Relaxed structures: MgAs2

Hydrostatic pressure was applied to MgAs2. The atoms and the lattice relaxed at each pressure.

MgAs2 (I4122), relaxed in mBEEF (VASP):
{"group": "I4_122", "cell": {"a": 7.945, "c": 4.586}, "sites": [["As", "8f", 0.0584, 0.25, 0.625], ["Mg", "4a", 0, 0, 0]]}

MgAs2 (I4122), relaxed in revTPSS (VASP):
{"group": "I4_122", "cell": {"a": 7.912, "c": 4.596}, "sites": [["As", "8f", 0.0542, 0.25, 0.625], ["Mg", "4a", 0, 0, 0]]}

MgAs2 (I4122), at 1 GPa, relaxed in r2SCAN (VASP):
{"group": "I4_122", "cell": {"a": 7.867, "c": 4.575}, "sites": [["As", "8f", 0.0545, 0.25, 0.625], ["Mg", "4a", 0, 0, 0]]}

MgAs2 (I4122), at 1 GPa, relaxed in PBEsol (VASP):
{"group": "I4_122", "cell": {"a": 7.782, "c": 4.585}, "sites": [["As", "8f", 0.0512, 0.25, 0.625], ["Mg", "4a", 0, 0, 0]]}

MgAs2 (I4122), at 1 GPa, relaxed in mBEEF (VASP):
{"group": "I4_122", "cell": {"a": 7.872, "c": 4.564}, "sites": [["As", "8f", 0.0565, 0.25, 0.625], ["Mg", "4a", 0, 0, 0]]}

MgAs2 (I4122), at 2 GPa, relaxed in r2SCAN (VASP):
{"group": "I4_122", "cell": {"a": 7.803, "c": 4.557}, "sites": [["As", "8f", 0.053, 0.25, 0.625], ["Mg", "4a", 0, 0, 0]]}

MgAs2 (I4122), at 2 GPa, relaxed in PBEsol (VASP):
{"group": "I4_122", "cell": {"a": 7.711, "c": 4.571}, "sites": [["As", "8f", 0.0493, 0.25, 0.625], ["Mg", "4a", 0, 0, 0]]}

MgAs2 (I4122), at 2 GPa, relaxed in mBEEF (VASP):
{"group": "I4_122", "cell": {"a": 7.806, "c": 4.545}, "sites": [["As", "8f", 0.0549, 0.25, 0.625], ["Mg", "4a", 0, 0, 0]]}

MgAs2 (I4122), at 3 GPa, relaxed in r2SCAN (VASP):
{"group": "I4_122", "cell": {"a": 7.744, "c": 4.539}, "sites": [["As", "8f", 0.0515, 0.25, 0.625], ["Mg", "4a", 0, 0, 0]]}

MgAs2 (I4122), at 3 GPa, relaxed in PBEsol (VASP):
{"group": "I4_122", "cell": {"a": 7.645, "c": 4.559}, "sites": [["As", "8f", 0.0475, 0.25, 0.625], ["Mg", "4a", 0, 0, 0]]}

MgAs2 (I4122), at 3 GPa, relaxed in mBEEF (VASP):
{"group": "I4_122", "cell": {"a": 7.744, "c": 4.528}, "sites": [["As", "8f", 0.0533, 0.25, 0.625], ["Mg", "4a", 0, 0, 0]]}

MgAs2 (I4122), at 3 GPa, relaxed in revTPSS (VASP):
{"group": "I4_122", "cell": {"a": 7.704, "c": 4.546}, "sites": [["As", "8f", 0.0489, 0.25, 0.625], ["Mg", "4a", 0, 0, 0]]}

MgAs2 (I4122), at 4 GPa, relaxed in r2SCAN (VASP):
{"group": "I4_122", "cell": {"a": 7.689, "c": 4.524}, "sites": [["As", "8f", 0.0501, 0.25, 0.625], ["Mg", "4a", 0, 0, 0]]}

MgAs2 (I4122), at 4 GPa, relaxed in PBEsol (VASP):
{"group": "I4_122", "cell": {"a": 7.584, "c": 4.548}, "sites": [["As", "8f", 0.0459, 0.25, 0.625], ["Mg", "4a", 0, 0, 0]]}

MgAs2 (I4122), at 4 GPa, relaxed in mBEEF (VASP):
{"group": "I4_122", "cell": {"a": 7.686, "c": 4.513}, "sites": [["As", "8f", 0.0518, 0.25, 0.625], ["Mg", "4a", 0, 0, 0]]}
